Relaxed structures: MnFe2Ni3

Films of MnFe2Ni3 with (101) faces were cut to different thicknesses. Each has the bulk's composition, and bare surfaces. Indices refer to the conventional cell of the ordered crystal (P4/mmm). On the tetragonal axes of the simpler crystal in which Mn and Fe aren't told apart, (101) is of the type {301}. The in-plane lattice was held at the bulk's, and all atoms relaxed.

MnFe2Ni3 (P4/mmm), spin-polarized, relaxed in PBEsol:
{"group": "P4/mmm", "cell": {"a": 2.446, "c": 10.675}, "sites": [["Fe", "2g", 0, 0, 0.1666], ["Mn", "1b", 0, 0, 0.5], ["Ni", "1c", 0.5, 0.5, 0], ["Ni", "2h", 0.5, 0.5, 0.3356]]}

The (101) surface of MnFe2Ni3 (P4/mmm), 4.8 Å film, spin-polarized, relaxed in PBEsol:
12
Lattice="10.9512 0 0 0 2.4456 0 0 0 16.9841" pbc="T T F"
Ni 7.172 1.223 6.471
Fe 1.831 0 6.735
Mn 5.106 0 7.098
Ni 10.767 1.223 7.356
Fe 8.687 0 7.959
Ni 3.275 1.223 8.204
Ni 6.584 1.223 8.78
Fe 1.172 0 9.026
Ni 10.043 1.223 9.628
Mn 4.753 0 9.886
Fe 8.028 0 10.249
Ni 2.687 1.223 10.513

The (101) surface of MnFe2Ni3 (P4/mmm), 7.2 Å film, spin-polarized, relaxed in PBEsol (doubtful):
18
Lattice="10.9512 0 0 0 2.4456 0 0 0 19.368" pbc="T T F"
Fe 1.725 0 6.566
Ni 7.245 1.223 6.57
Mn 5.229 0 7.298
Ni 10.689 1.223 7.282
Fe 8.711 0 8.062
Ni 3.211 1.223 8.06
Fe 1.161 0 8.85
Ni 6.705 1.223 8.922
Mn 4.656 0 9.684
Ni 10.132 1.223 9.684
Ni 2.608 1.223 10.446
Fe 8.151 0 10.518
Fe 0.602 0 11.306
Ni 6.102 1.223 11.308
Mn 4.084 0 12.07
Ni 9.575 1.223 12.086
Fe 7.588 0 12.802
Ni 2.068 1.223 12.798

The (101) surface of MnFe2Ni3 (P4/mmm), 9.5 Å film, spin-polarized, relaxed in PBEsol:
24
Lattice="10.9512 0 0 0 2.4456 0 0 0 21.7518" pbc="T T F"
Fe 1.775 0 6.59
Ni 7.245 1.223 6.563
Mn 5.2 0 7.224
Ni 10.715 1.223 7.288
Fe 8.715 0 8.033
Ni 3.242 1.223 8.105
Fe 1.176 0 8.875
Ni 6.653 1.223 8.895
Ni 10.118 1.223 9.675
Mn 4.649 0 9.767
Fe 8.137 0 10.48
Ni 2.637 1.223 10.481
Fe 0.63 0 11.272
Ni 6.129 1.223 11.271
Mn 4.118 0 11.985
Ni 9.599 1.223 12.077
Fe 7.59 0 12.877
Ni 2.114 1.223 12.857
Ni 5.524 1.223 13.647
Fe 0.051 0 13.719
Mn 3.566 0 14.528
Ni 9.003 1.223 14.463
Fe 6.991 0 15.162
Ni 1.522 1.223 15.189
